Crystal record: Pt5Rh3 (I4/mmm)

Pt5Rh3 was derived from Rh (Fm-3m) by replacing 62.5% of the Rh by Pt in an ordered pattern.

Method
Structure relaxed by PBEsol in the program VASP. Relaxed separately: the machine-learned potential PET-OMAD-S, r2SCAN (our DFT code) and PBE (our DFT code).

Computing times, on virtual CPUs of a shared Intel Xeon (Granite Rapids) server
Method | k-points | One run
PBEsol (VASP) | 9×9×9 | not given
PBE (our DFT code) | 9×9×9 | 31 s on 1 CPU
r2SCAN (our DFT code) | 9×9×9 | 2.2 min on 1 CPU
PET-OMAD-S | n/a | under 1 s on 1 CPU
One run is the wall time to compute the 8-atom cell from scratch, at fixed geometry with those k-points, plus any analysis of its bands, orbitals and charges, which differs between methods.

The density of states is a broadened average over interpolated bands, and can be 20% or more from the value at the Fermi level itself. A review of the runs doubts the density of states, as the average over energy may be far from the value at the Fermi level itself, and can even change the other way.

Structure
The crystal is tetragonal (I4/mmm). Its primitive cell in POSCAR format:
Pt5Rh3
1.0
0 3.8621 3.8674
3.8674 0 3.8674
3.8674 3.8621 0
Pt Rh
5 3
Direct
0 0 0
0 0 0.5
0 0.5 0
0.5 0 0.5
0.5 0.5 0.5
0 0.5 0.5
0.5 0 0
0.5 0.5 0

Properties
Property | Method and value
Formation energy (eV/atom) | PBEsol gives −0.011, PET-OMAD-S gives −0.022, r2SCAN gives −0.014, PBE gives −0.011
Volume per atom (Å³) | PBEsol gives 14.44, PET-OMAD-S gives 14.40, r2SCAN gives 14.70, PBE gives 15.04
Bulk modulus (GPa) | PET-OMAD-S gives 268, r2SCAN gives 276, PBE gives 252
Density of states within 0.4 eV of E_F (states/eV per atom) | PBEsol gives 1.57, r2SCAN gives 1.54, PBE gives 1.66
Shear modulus (GPa) | PET-OMAD-S gives 106, r2SCAN gives 97, PBE gives 94
Debye temperature from elasticity (K) | PET-OMAD-S gives 328, r2SCAN gives 316, PBE gives 312

It has no band gap in PBEsol, and the states at the Fermi level are mainly Pt d and Rh d.

Stability
At 0 K, PBEsol in our DFT code finds no imaginary vibration at the zone centre.